Relaxed structures: Co2C

Biaxial strain was applied to Co2C in the (001) plane. Positive strain is tensile. The atoms and the rest of the lattice relaxed, so that the only stress is the imposed one.

Co2C (Pnnm), relaxed in LAK (VASP):
{"group": "Pnnm", "cell": {"a": 4.372, "b": 4.388, "c": 2.886}, "sites": [["C", "2a", 0, 0, 0], ["Co", "4g", 0.242, 0.8487, 0.5]]}

Co2C (Pnnm), relaxed in WC (SIESTA):
{"group": "Pnnm", "cell": {"a": 4.32, "b": 4.334, "c": 2.858}, "sites": [["C", "2a", 0, 0, 0], ["Co", "4g", 0.146, 0.7552, 0.5]]}

Co2C (Pnnm), -0.75% biaxial strain in the (001) plane, relaxed in r2SCAN (our DFT code):
{"group": "Pnnm", "cell": {"a": 4.288, "b": 4.29, "c": 2.871}, "sites": [["C", "2a", 0, 0, 0], ["Co", "4g", 0.1473, 0.756, 0.5]]}

Co2C (Pnnm), -0.75% biaxial strain in the (001) plane, relaxed in PBEsol (our DFT code):
{"group": "Pnnm", "cell": {"a": 4.268, "b": 4.282, "c": 2.86}, "sites": [["C", "2a", 0, 0, 0], ["Co", "4g", 0.1461, 0.7556, 0.5]]}

Co2C (Pnnm), -0.75% biaxial strain in the (001) plane, relaxed in MS-B86bl (VASP):
{"group": "Pnnm", "cell": {"a": 4.281, "b": 4.297, "c": 2.875}, "sites": [["C", "2a", 0, 0, 0], ["Co", "4g", 0.145, 0.7537, 0.5]]}

Co2C (Pnnm), -0.75% biaxial strain in the (001) plane, relaxed in LAK (VASP):
{"group": "Pnnm", "cell": {"a": 4.34, "b": 4.354, "c": 2.904}, "sites": [["C", "2a", 0, 0, 0], ["Co", "4g", 0.2424, 0.8495, 0.5]]}

Co2C (Pnnm), -0.75% biaxial strain in the (001) plane, relaxed in HSE06 (our DFT code):
{"group": "Pnnm", "cell": {"a": 4.239, "b": 4.283, "c": 2.833}, "sites": [["C", "2a", 0, 0, 0], ["Co", "4g", 0.1466, 0.7541, 0.5]]}

Co2C (Pnnm), -1.5% biaxial strain in the (001) plane, relaxed in r2SCAN (our DFT code):
{"group": "Pnnm", "cell": {"a": 4.255, "b": 4.257, "c": 2.89}, "sites": [["C", "2a", 0, 0, 0], ["Co", "4g", 0.1462, 0.7554, 0.5]]}

Co2C (Pnnm), -1.5% biaxial strain in the (001) plane, relaxed in PBEsol (our DFT code):
{"group": "Pnnm", "cell": {"a": 4.236, "b": 4.25, "c": 2.881}, "sites": [["C", "2a", 0, 0, 0], ["Co", "4g", 0.1451, 0.7551, 0.5]]}

Co2C (Pnnm), -1.5% biaxial strain in the (001) plane, relaxed in MS-B86bl (VASP):
{"group": "Pnnm", "cell": {"a": 4.248, "b": 4.265, "c": 2.896}, "sites": [["C", "2a", 0, 0, 0], ["Co", "4g", 0.1437, 0.753, 0.5]]}

Co2C (Pnnm), -1.5% biaxial strain in the (001) plane, relaxed in LAK (VASP):
{"group": "Pnnm", "cell": {"a": 4.308, "b": 4.321, "c": 2.922}, "sites": [["C", "2a", 0, 0, 0], ["Co", "4g", 0.2435, 0.8511, 0.5]]}

Co2C (Pnnm), -1.5% biaxial strain in the (001) plane, relaxed in HSE06 (our DFT code):
{"group": "Pnnm", "cell": {"a": 4.207, "b": 4.251, "c": 2.853}, "sites": [["C", "2a", 0, 0, 0], ["Co", "4g", 0.1451, 0.7532, 0.5]]}

Co2C (Pnnm), -2.25% biaxial strain in the (001) plane, relaxed in r2SCAN (our DFT code):
{"group": "Pnnm", "cell": {"a": 4.223, "b": 4.225, "c": 2.911}, "sites": [["C", "2a", 0, 0, 0], ["Co", "4g", 0.1452, 0.7548, 0.5]]}

Co2C (Pnnm), -2.25% biaxial strain in the (001) plane, relaxed in PBEsol (our DFT code):
{"group": "Pnnm", "cell": {"a": 4.203, "b": 4.218, "c": 2.902}, "sites": [["C", "2a", 0, 0, 0], ["Co", "4g", 0.1441, 0.7548, 0.5]]}

Co2C (Pnnm), -2.25% biaxial strain in the (001) plane, relaxed in MS-B86bl (VASP):
{"group": "Pnnm", "cell": {"a": 4.216, "b": 4.232, "c": 2.917}, "sites": [["C", "2a", 0, 0, 0], ["Co", "4g", 0.1426, 0.7526, 0.5]]}

Co2C (Pnnm), -2.25% biaxial strain in the (001) plane, relaxed in LAK (VASP):
{"group": "Pnnm", "cell": {"a": 4.275, "b": 4.288, "c": 2.941}, "sites": [["C", "2a", 0, 0, 0], ["Co", "4g", 0.2446, 0.8527, 0.5]]}

Co2C (Pnnm), -2.25% biaxial strain in the (001) plane, relaxed in HSE06 (our DFT code):
{"group": "Pnnm", "cell": {"a": 4.175, "b": 4.219, "c": 2.874}, "sites": [["C", "2a", 0, 0, 0], ["Co", "4g", 0.1434, 0.7523, 0.5]]}

Co2C (Pnnm), -2.25% biaxial strain in the (001) plane, relaxed in WC (SIESTA):
{"group": "Pnnm", "cell": {"a": 4.223, "b": 4.236, "c": 2.921}, "sites": [["C", "2a", 0, 0, 0], ["Co", "4g", 0.1429, 0.7539, 0.5]]}

Co2C (Pnnm), -2.25% biaxial strain in the (001) plane, other dimensions held, relaxed in r2SCAN (our DFT code):
{"group": "Pnnm", "cell": {"a": 4.223, "b": 4.225, "c": 2.851}, "sites": [["C", "2a", 0, 0, 0], ["Co", "4g", 0.1444, 0.7531, 0.5]]}

Co2C (Pnnm), -2.25% biaxial strain in the (001) plane, other dimensions held, relaxed in PBEsol (our DFT code):
{"group": "Pnnm", "cell": {"a": 4.203, "b": 4.218, "c": 2.84}, "sites": [["C", "2a", 0, 0, 0], ["Co", "4g", 0.1435, 0.7529, 0.5]]}

Co2C (Pnnm), -2.25% biaxial strain in the (001) plane, other dimensions held, relaxed in MS-B86bl (VASP):
{"group": "Pnnm", "cell": {"a": 4.216, "b": 4.232, "c": 2.855}, "sites": [["C", "2a", 0, 0, 0], ["Co", "4g", 0.1418, 0.7508, 0.5]]}

Co2C (Pnnm), -2.25% biaxial strain in the (001) plane, other dimensions held, relaxed in LAK (VASP):
{"group": "Pnnm", "cell": {"a": 4.275, "b": 4.288, "c": 2.886}, "sites": [["C", "2a", 0, 0, 0], ["Co", "4g", 0.2457, 0.853, 0.5]]}

Co2C (Pnnm), -2.25% biaxial strain in the (001) plane, other dimensions held, relaxed in HSE06 (our DFT code):
{"group": "Pnnm", "cell": {"a": 4.175, "b": 4.219, "c": 2.814}, "sites": [["C", "2a", 0, 0, 0], ["Co", "4g", 0.143, 0.7509, 0.5]]}
